Relaxed structures: FePtCu2

Films of FePtCu2 with (110) faces were cut to different thicknesses. Each has the bulk's composition, and bare surfaces. The in-plane lattice was held at the bulk's, and all atoms relaxed.

The (110) surface of FePtCu2 (P4mm), 3.8 Å film, spin-polarized, relaxed in PBEsol:
8
Lattice="6.9315 0 0 0 3.7825 0 0 0 14.8912" pbc="T T F"
Pt 1.776 0 6.448
Cu 5.247 0 6.614
Fe 0.104 1.891 6.576
Cu 3.57 1.891 6.553
Fe 0.104 0 8.316
Cu 3.57 0 8.339
Cu 5.247 1.891 8.278
Pt 1.776 1.891 8.443

The (110) surface of FePtCu2 (P4mm), 5.7 Å film, spin-polarized, relaxed in PBEsol:
12
Lattice="6.9315 0 0 0 3.7825 0 0 0 16.7825" pbc="T T F"
Pt 1.766 0 6.454
Cu 3.616 1.891 6.509
Cu 5.26 0 6.631
Fe 0.051 1.891 6.638
Fe 0.051 0 8.391
Cu 3.59 0 8.391
Pt 1.847 1.891 8.391
Cu 5.218 1.891 8.391
Fe 0.051 1.891 10.144
Cu 5.26 0 10.151
Pt 1.766 0 10.328
Cu 3.616 1.891 10.273

The (110) surface of FePtCu2 (P4mm), 7.6 Å film, spin-polarized, relaxed in PBEsol:
16
Lattice="6.9315 0 0 0 3.7825 0 0 0 18.6737" pbc="T T F"
Pt 1.774 0 6.468
Cu 3.632 1.891 6.532
Cu 5.267 0 6.602
Fe 0.035 1.891 6.648
Fe 0.012 0 8.39
Cu 3.622 0 8.359
Pt 1.822 1.891 8.385
Cu 5.231 1.891 8.423
Pt 1.822 0 10.289
Cu 5.231 0 10.251
Fe 0.012 1.891 10.284
Cu 3.622 1.891 10.315
Fe 0.035 0 12.026
Cu 3.632 0 12.142
Cu 5.267 1.891 12.071
Pt 1.774 1.891 12.206

The (110) surface of FePtCu2 (P4mm), 9.5 Å film, spin-polarized, relaxed in PBEsol:
20
Lattice="6.9315 0 0 0 3.7825 0 0 0 20.5649" pbc="T T F"
Pt 1.787 0 6.475
Cu 3.625 1.891 6.543
Cu 5.257 0 6.609
Fe 0.039 1.891 6.639
Fe 0.006 0 8.384
Cu 3.629 0 8.386
Pt 1.816 1.891 8.388
Cu 5.242 1.891 8.414
Pt 1.795 0 10.282
Cu 5.256 0 10.282
Cu 3.644 1.891 10.282
Fe 6.922 1.891 10.282
Fe 0.006 0 12.181
Cu 3.629 0 12.179
Pt 1.816 1.891 12.177
Cu 5.242 1.891 12.151
Fe 0.039 1.891 13.926
Cu 5.257 0 13.956
Cu 3.625 1.891 14.022
Pt 1.787 0 14.09
